Relaxed structures: AgCuIn2S4

Films of AgCuIn2S4 with (100) faces were cut to different thicknesses. Each has the bulk's composition, and bare surfaces. The in-plane lattice was held at the bulk's, and all atoms relaxed.

The (100) surface of AgCuIn2S4 (I-4), 5.6 Å film, relaxed in PBEsol:
16
Lattice="11.2929 0 0 0 5.6128 0 0 0 18.4487" pbc="T T F"
S 5.446 4.363 6.448
S 6.636 0.482 6.508
Ag 3.476 5.006 7.641
In 10.27 3.415 8.021
In 8.221 5.473 8.232
Cu 5.583 3.137 8.288
S 1.322 4.381 8.597
S 4.217 1.528 9.011
S 9.863 1.278 9.438
S 6.969 4.038 9.852
In 2.575 2.946 10.216
Cu 11.23 5.282 10.16
In 4.623 5.004 10.428
Ag 9.123 3.413 10.808
S 0.989 2.325 11.941
S 11.092 4.056 12.001

The (100) surface of AgCuIn2S4 (I-4), 8.4 Å film, relaxed in PBEsol:
24
Lattice="11.2929 0 0 0 5.6128 0 0 0 21.2551" pbc="T T F"
S 6.49 0.448 6.347
S 5.179 4.423 6.397
Ag 3.396 4.959 7.949
In 8.316 5.456 7.868
Cu 5.421 3.154 8.188
In 10.476 3.537 8.175
S 10.066 1.2 9.14
S 4.207 1.517 9.086
S 1.392 4.336 9.209
S 7.032 4.027 9.454
Cu 0.075 0 10.628
In 5.515 0 10.628
In 2.723 2.806 10.628
Ag 8.902 2.806 10.628
S 7.032 1.586 11.801
S 1.392 1.277 12.046
S 10.066 4.413 12.115
S 4.207 4.095 12.169
In 10.476 2.076 13.08
Cu 5.421 2.459 13.067
Ag 3.396 0.654 13.306
In 8.316 0.157 13.387
S 5.179 1.19 14.858
S 6.49 5.165 14.908

The (100) surface of AgCuIn2S4 (I-4), 11.2 Å film, relaxed in PBEsol:
32
Lattice="11.2929 0 0 0 5.6128 0 0 0 24.0615" pbc="T T F"
S 6.536 0.36 6.278
S 5.189 4.365 6.369
In 8.322 5.366 7.827
Ag 3.43 5 7.91
Cu 5.427 3.182 8.207
In 10.446 3.487 8.266
S 4.293 1.502 9.113
S 1.425 4.329 9.146
S 9.942 1.174 9.169
S 7.024 4.047 9.5
Cu 0.017 5.529 10.494
In 2.803 2.851 10.585
In 5.612 0.069 10.694
Ag 8.624 2.543 10.732
S 1.287 1.324 11.808
S 9.964 4.309 11.919
S 4.317 4.111 12.143
S 6.934 1.482 12.254
Ag 2.978 0.263 13.329
In 11.259 2.737 13.368
In 8.45 5.568 13.476
Cu 5.663 2.89 13.567
S 1.378 4.372 14.562
S 9.94 1.305 14.949
S 4.295 1.632 14.892
S 7.071 4.09 14.916
In 4.8 4.932 15.795
Cu 11.074 5.237 15.854
In 2.676 3.053 16.235
Ag 9.077 3.419 16.151
S 10.836 4.055 17.692
S 0.889 2.447 17.783

The (100) surface of AgCuIn2S4 (I-4), 14.0 Å film, relaxed in PBEsol:
40
Lattice="11.2929 0 0 0 5.6128 0 0 0 26.8679" pbc="T T F"
S 6.526 0.351 6.289
S 5.197 4.341 6.383
In 8.306 5.377 7.85
Ag 3.427 4.967 7.913
Cu 5.44 3.161 8.222
In 10.441 3.497 8.242
S 4.296 1.477 9.109
S 1.411 4.33 9.145
S 9.963 1.179 9.153
S 7.023 4.041 9.523
Cu 0.04 5.57 10.501
In 2.792 2.824 10.556
In 5.585 0.042 10.721
Ag 8.704 2.599 10.72
S 1.296 1.337 11.856
S 10.045 4.321 11.951
S 4.226 4.11 12.14
S 6.972 1.502 12.183
Ag 2.694 0 13.434
In 8.496 0 13.434
In 0.059 2.806 13.434
Cu 5.581 2.806 13.434
S 4.226 1.503 14.728
S 6.972 4.11 14.685
S 10.045 1.292 14.917
S 1.296 4.276 15.012
Ag 8.704 3.014 16.148
In 5.585 5.57 16.147
In 2.792 2.789 16.312
Cu 0.04 0.042 16.367
S 7.023 1.572 17.345
S 1.411 1.283 17.723
S 9.963 4.433 17.715
S 4.296 4.136 17.759
In 10.441 2.116 18.626
Cu 5.44 2.452 18.646
In 8.306 0.235 19.018
Ag 3.427 0.645 18.955
S 5.197 1.272 20.485
S 6.526 5.262 20.579
